Relaxed structures: GaAl5PAs5

One point defect at a time was put into GaAl5PAs5: As vacancy (site 2 of 5); Al-on-As antisite (site 2 of 5); As vacancy (site 3 of 5). The perfect cell has 24 atoms. Its lattice was held, and the atoms relaxed.

A neutral As vacancy (site 2 of 5) in GaAl5PAs5 (Pmm2), 24-atom cell, relaxed in r2SCAN:
23
Lattice="3.9923 -3.9902 0 -3.9923 -3.9902 0 0 -3.9902 -16.9151" pbc="T T T"
Al -0.041 -7.984 -16.845
Al 3.952 -7.984 -16.826
As -2.051 -7.984 -15.378
As 1.92 -7.984 -15.372
Al -2.149 -5.99 -13.914
Al 1.843 -5.988 -13.914
P -0.17 -10.113 -12.531
P -0.17 -5.856 -12.531
Ga -0.557 -7.984 -11.736
Ga -0.59 -3.994 -10.58
As -2.124 -7.984 -9.939
Al 2.311 -6.066 -8.713
Al -1.681 -5.912 -8.713
As 0.282 -6.037 -7.23
As -3.71 -5.941 -7.23
Al 0.199 -3.994 -5.802
Al 0.147 -7.984 -5.725
As -1.832 -3.994 -4.316
As 2.127 -3.994 -4.285
Al -1.929 -5.979 -2.841
Al 2.064 -5.999 -2.841
As 0.042 -5.996 -1.379
As 0.042 -1.992 -1.379

A neutral As vacancy (site 2 of 5) in GaAl5PAs5 (Pmm2), 24-atom cell, relaxed in PBEsol:
23
Lattice="3.9892 -3.9878 0 -3.9892 -3.9878 0 0 -3.9878 -16.8849" pbc="T T T"
Al -0.022 -7.979 -16.81
Al 3.951 -7.979 -16.784
As -2.026 -7.979 -15.344
As 1.933 -7.979 -15.322
Al -2.097 -5.999 -13.87
Al 1.892 -5.972 -13.87
P -0.115 -10.101 -12.496
P -0.115 -5.858 -12.496
Ga -0.424 -7.979 -11.599
Ga -0.469 -3.992 -10.752
As -2.07 -7.979 -9.883
Al 2.231 -6.144 -8.706
Al -1.758 -5.827 -8.706
As 0.212 -6.017 -7.236
As 0.212 -1.966 -7.236
Al 0.158 -3.992 -5.79
Al 0.077 -7.979 -5.738
As -1.881 -3.992 -4.326
As 2.083 -3.992 -4.268
Al -1.95 -5.967 -2.835
Al 2.039 -6.004 -2.835
As 0.029 -5.994 -1.372
As 0.029 -1.989 -1.372

A neutral Al-on-As antisite (site 2 of 5) in GaAl5PAs5 (Pmm2), 24-atom cell, relaxed in r2SCAN:
24
Lattice="3.9923 -3.9902 0 -3.9923 -3.9902 0 0 -3.9902 -16.9151" pbc="T T T"
Al -3.982 -7.98 -16.878
Al -0.011 -7.98 -16.878
As -1.996 -7.98 -15.468
As 1.996 -7.98 -15.503
Al -1.996 -5.969 -14.083
Al 1.996 -6.002 -14.083
P 0 -9.976 -12.795
P 0 -5.985 -12.795
Ga 0.033 -7.98 -11.473
Ga -0.033 -3.99 -11.473
As -1.996 -7.98 -10.007
Al 1.996 -7.98 -9.999
Al -1.996 -6.068 -8.382
Al 1.996 -5.902 -8.382
As 0 -5.985 -6.985
As 0 -1.995 -6.985
Al 0.027 -7.98 -5.564
Al -0.027 -3.99 -5.564
As 1.996 -3.99 -4.198
As -1.996 -3.99 -4.141
Al -1.996 -6 -2.763
Al 1.996 -5.971 -2.763
As 0 -5.985 -1.369
As 0 -1.995 -1.369

A neutral Al-on-As antisite (site 2 of 5) in GaAl5PAs5 (Pmm2), 24-atom cell, relaxed in PBEsol:
24
Lattice="3.9892 -3.9878 0 -3.9892 -3.9878 0 0 -3.9878 -16.8849" pbc="T T T"
Al -3.975 -7.976 -16.842
Al -0.014 -7.976 -16.842
As 1.995 -7.976 -15.469
As -1.995 -7.976 -15.426
Al -1.995 -5.963 -14.046
Al 1.995 -6 -14.046
P 0 -9.969 -12.76
P 0 -5.982 -12.76
Ga 0.032 -7.976 -11.449
Ga -0.032 -3.988 -11.449
As -1.995 -7.976 -10.005
Al 1.995 -7.976 -9.97
Al -1.995 -6.075 -8.385
Al 1.995 -5.888 -8.385
As 0 -5.982 -6.984
As 0 -1.994 -6.984
Al 0.034 -7.976 -5.562
Al -0.034 -3.988 -5.562
As 1.995 -3.988 -4.203
As -1.995 -3.988 -4.129
Al -1.995 -6.002 -2.76
Al 1.995 -5.961 -2.76
As 0 -5.982 -1.363
As 0 -1.994 -1.363

A neutral As vacancy (site 3 of 5) in GaAl5PAs5 (Pmm2), 24-atom cell, relaxed in r2SCAN:
23
Lattice="3.9923 -3.9902 0 -3.9923 -3.9902 0 0 -3.9902 -16.9151" pbc="T T T"
Al -3.934 -7.968 -16.901
Al 0.058 -7.994 -16.901
As -1.962 -7.99 -15.435
As 2.031 -7.972 -15.435
Al -2.038 -5.986 -13.997
Al 1.95 -5.986 -13.969
P -0.05 -9.976 -12.627
P -0.085 -5.986 -12.614
Ga -0.124 -7.987 -11.256
Ga -0.124 -3.984 -11.256
As 1.85 -7.806 -9.756
As 1.85 -4.166 -9.756
Al -2.588 -5.986 -8.869
Al 1.453 -5.986 -7.821
As -0.142 -1.996 -7.062
Al 0.287 -7.857 -5.866
Al 0.287 -4.115 -5.866
As -1.74 -4.041 -4.373
As 2.252 -3.941 -4.373
Al 2.185 -5.986 -2.95
Al -1.871 -5.986 -2.869
As 0.151 -5.986 -1.462
As 0.114 -1.996 -1.422

A neutral As vacancy (site 3 of 5) in GaAl5PAs5 (Pmm2), 24-atom cell, relaxed in PBEsol:
23
Lattice="3.9892 -3.9878 0 -3.9892 -3.9878 0 0 -3.9878 -16.8849" pbc="T T T"
Al -3.932 -7.959 -16.87
Al 0.058 -7.993 -16.87
As -1.958 -7.988 -15.4
As 2.031 -7.965 -15.4
Al -2.033 -5.982 -13.962
Al 1.949 -5.982 -13.927
P -0.042 -9.97 -12.591
P -0.082 -5.982 -12.573
Ga -0.109 -7.987 -11.223
Ga -0.109 -3.978 -11.223
As 1.865 -7.782 -9.725
As 1.865 -4.183 -9.725
Al -2.587 -5.982 -8.858
Al 1.429 -5.982 -7.81
As -0.164 -1.994 -7.053
Al 0.281 -7.833 -5.879
Al 0.281 -4.131 -5.879
As -1.741 -4.042 -4.383
As 2.248 -3.935 -4.383
Al 2.183 -5.982 -2.963
Al -1.88 -5.982 -2.869
As 0.151 -5.982 -1.471
As 0.107 -1.994 -1.419
